Computed properties of Sr2Se3S3 (P1)

This crystal was modelled from BaSe3 (Pc) by replacing Ba by Sr, then replacing 50% of the Se by S in an ordered pattern.

Method
Our DFT code relaxed the cell in r2SCAN, with our DFT code's soft PAW datasets, plane waves to 500 eV, Gaussian smearing of 0.02 eV. That geometry also served for the hybrid HSE06 (our DFT code). A copy was also relaxed with PBEsol (our DFT code).

Computing times, on virtual CPUs of a shared AMD EPYC server
Method | k-points | One run
r2SCAN (our DFT code) | 7×4×5 | 3 min on 1 CPU
PBEsol (our DFT code) | 7×4×5 | 78 s on 1 CPU
mTASK (VASP) | 7×4×5 | not given
r2SCAN+D3(BJ)-ATM (our DFT code) | 7×4×5 | 81 s on 1 CPU
HSE06 (our DFT code) | 4×2×3 | 81 s on 1 CPU
Hartree-Fock (our DFT code) | 4×2×3 | 3.1 min on 1 CPU
One run is the wall time to compute the 8-atom cell from scratch, at fixed geometry with those k-points, plus any analysis of its bands, orbitals and charges, which differs between methods.

The formation energy's elemental references include the S8 molecule.

Properties
Band gap (eV): r2SCAN gives 1.12, HSE06 gives 1.76, PBEsol gives 0.83
Formation energy (eV/atom): r2SCAN gives −1.186, PBEsol gives −1.037
Volume per atom (Å³): r2SCAN gives 26.92, PBEsol gives 25.43
Bulk modulus (GPa): PBEsol gives 35
Harmonic-mean electron mass (m_e): r2SCAN gives 0.568

In r2SCAN the gap is direct; the valence edge is mainly Se p and S p; the conduction edge is mainly Se p and S p. Hartree-Fock typically makes a semiconductor's gap 5.9 eV too wide. Hartree-Fock in our DFT code disagrees on the band gap, giving 8.06 eV.

Stability
At 0 K, r2SCAN finds no imaginary vibration at the zone centre.

Structure
The crystal is triclinic, P1 (No. 1), with a = 5.269 Å, b = 5.663 Å, c = 7.239 Å, α = 89.4°, β = 89.8°, γ = 85.5°. Its sites are Se (0.511, 0.462, 0.785), (0.015, 0.964, 0.220), (0.510, 0.798, 0.589); S (0.117, 0.491, 0.900), (0.623, 0.979, 0.104), (0.000, 0.283, 0.398); Sr (0.987, 0.007, 0.764), (0.479, 0.484, 0.239).